Crystal record: ZnAlAsSe (R3m)

The starting structure is a calculated one, made by putting other elements into a structure from the Materials Project or the Crystallography Open Database and relaxing it with the learned potential PET-OMat.

VASP relaxed the cell in r2SCAN, with PBE PAW potentials (Al, Zn, As, Se), a 450 eV cutoff, Gaussian smearing of 0.02 eV. That geometry also served for G0W0@HSE06 (VASP).

Computing times, on virtual CPUs of a shared Intel Xeon server
Method | k-points | One run
r2SCAN (VASP) | 8×8×8 | not given
MS2 (GPAW) | 8×8×8 | 6.9 min on 2 CPUs
MVS (VASP) | 8×8×8 | not given
HSEsol (VASP) | 5×5×5 | not given
HSE06 (VASP) | 5×5×5 | not given
G0W0@HSE06 (VASP) | 3×3×3 | not given
evGW@r2SCAN (VASP) | 3×3×3 | not given
One run is the wall time to compute the 4-atom cell from scratch, at fixed geometry with those k-points, plus any analysis of its bands, orbitals and charges, which differs between methods.

The G0W0@HSE06 gap is rough, as its basis and k-mesh aren't fully converged. A mobility here is the drift mobility that phonons alone allow, with no impurities, defects or alloy disorder; a Hall mobility can be 0.6 to 2 times that. It is from the Boltzmann equation at the r2SCAN geometry, with bands fitted to a separate HSE06 run and spin–orbit coupling added. The phonons and couplings are PBEsol's, as the program for them takes no meta-GGA. The phonons are adjusted to match the speeds of sound and zone-centre vibrations of r2SCAN (VASP), and PBEsol's permittivity is lowered by a rule tuned to measured ones. In tests with r2SCAN the mobility was 0.7 to 1.2 times the highest measured one for the purest crystals (Si, Ge, GaAs and InP). Across 33 crystals this ratio was typically 1.3, as it was with PBEsol, and between 0.8 and 5 in four cases out of five. A change of under about 10% can be numerical.

The crystal is trigonal (R3m). Its primitive cell in POSCAR format:
ZnAlAsSe
1.0
2.0046 3.472 0
-2.0046 3.472 0
0 -2.3147 6.5397
Al Zn As Se
1 1 1 1
Direct
0.5039 0.5039 0.5118
0 0 0.0001
0.8765 0.8765 0.6296
0.3796 0.3796 0.1387

Band gap (eV): r2SCAN gives 2.00, G0W0@HSE06 gives 2.90
Formation energy (eV/atom): r2SCAN gives −0.739
Volume per atom (Å³): r2SCAN gives 22.76
Electron mobility at 300 K (mean over directions), in cm²/(V s): r2SCAN gives 1045

In r2SCAN the gap is direct; the valence edge is mainly As p and Se p; the conduction edge is mainly Zn s and Se s. evGW@r2SCAN tends to overestimate gaps. The self-consistent evGW@r2SCAN in the program VASP gives a band gap of 2.92 eV. Local-orbital PBEsol+D3(BJ) in the program SIESTA disagrees on the formation energy, giving −0.448 eV/atom. PBEsol+D3(BJ) in the program GPAW disagrees on the formation energy, giving −0.481 eV/atom.

At 0 K, r2SCAN finds no imaginary vibration at the zone centre.